H2AlCoO4 (Cm)

This crystal was derived from HFeO2 (Cmc21) by replacing Fe by Co, then replacing 50% of the Co by Al in an ordered pattern.

How was it computed?
Structure relaxed by r2SCAN+rVV10 in our DFT code. Also run on that structure: the hybrid HSE06 (our DFT code). Relaxed separately: rVV10 (our DFT code).

Computing times, on virtual CPUs of a shared Intel Xeon server
Method | k-points | One run
r2SCAN+rVV10 (our DFT code) | 9×7×9 | 3.5 min on 1 CPU
rVV10 (our DFT code) | 9×7×9 | 1.8 min on 1 CPU
r2SCAN (our DFT code) | 9×7×9 | 2 min on 1 CPU
HSE06 (our DFT code) | 5×4×5 | 2.5 min on 1 CPU
RS-DDH (our DFT code) | 5×4×5 | 2.3 min on 1 CPU
RPA@r2SCAN (VASP) | n/a | not given
One run is the wall time to compute the 8-atom cell from scratch, at fixed geometry with those k-points, plus any analysis of its bands, orbitals and charges, which differs between methods. One run of RS-DDH (our DFT code) leaves out the run for its permittivity. The RPA's time for a cell covers about twenty starts of its program, on the primitive cell and several k-meshes, which count as one run.

The properties listed below are for a state with no moment on Co.

Where are the atoms?
The crystal is monoclinic (Cm). Its primitive cell in extended XYZ format, in Å:
8
Lattice="-2.8369 0 -0.0003 0.0004 0.0111 -3.7546 -1.4185 -5.9163 0.0173" pbc="T T T"
H -1.418 -0.287 -0.767
H -2.837 -5.685 -2.606
O -1.418 -3.433 -0.021
O -2.837 -2.475 -1.89
O -1.418 -0.879 -3.735
O -2.837 -4.979 -1.894
Al -1.418 -3.75 -1.899
Co -2.837 -2.139 -0.02

Al has 6 O at 1.88 to 1.91 Å; Co has 6 O at 1.89 to 1.92 Å.

What is known of its stability?
At 0 K, r2SCAN+rVV10 finds no imaginary vibration at the zone centre. The RPA's numerical error is about 5 meV per atom in a crystal with a clear gap and 15 in one without, or at times three times that, so it doesn't resolve smaller differences. Its formation energies count from magnetic elements whose own energies can be 0.1 to 0.2 eV per atom off. In RPA@r2SCAN (VASP), at the r2SCAN+rVV10 geometry, this crystal's formation energy from the elements is −1.813 eV/atom, and its energy of mixing from HCoO2 and HAlO2 in the Cmc21 structure is 6.5 meV/atom.

What does the calculation predict?
Band gap (eV): r2SCAN+rVV10 gives 1.52, HSE06 gives 3.86, rVV10 gives 0.79
Formation energy (eV/atom): r2SCAN+rVV10 gives −1.901, rVV10 gives −1.798
Volume per atom (Å³): r2SCAN+rVV10 gives 7.88, rVV10 gives 8.27
Bulk modulus (GPa): rVV10 gives 112
Shear modulus (GPa): rVV10 gives 71

In r2SCAN+rVV10 the gap is indirect; the valence edge is mainly Co d and O p; the conduction edge is mainly Co d. PBEsol+DMFT in the program w2dynamics has no result, as its moments came out too far above those with which the cell was relaxed.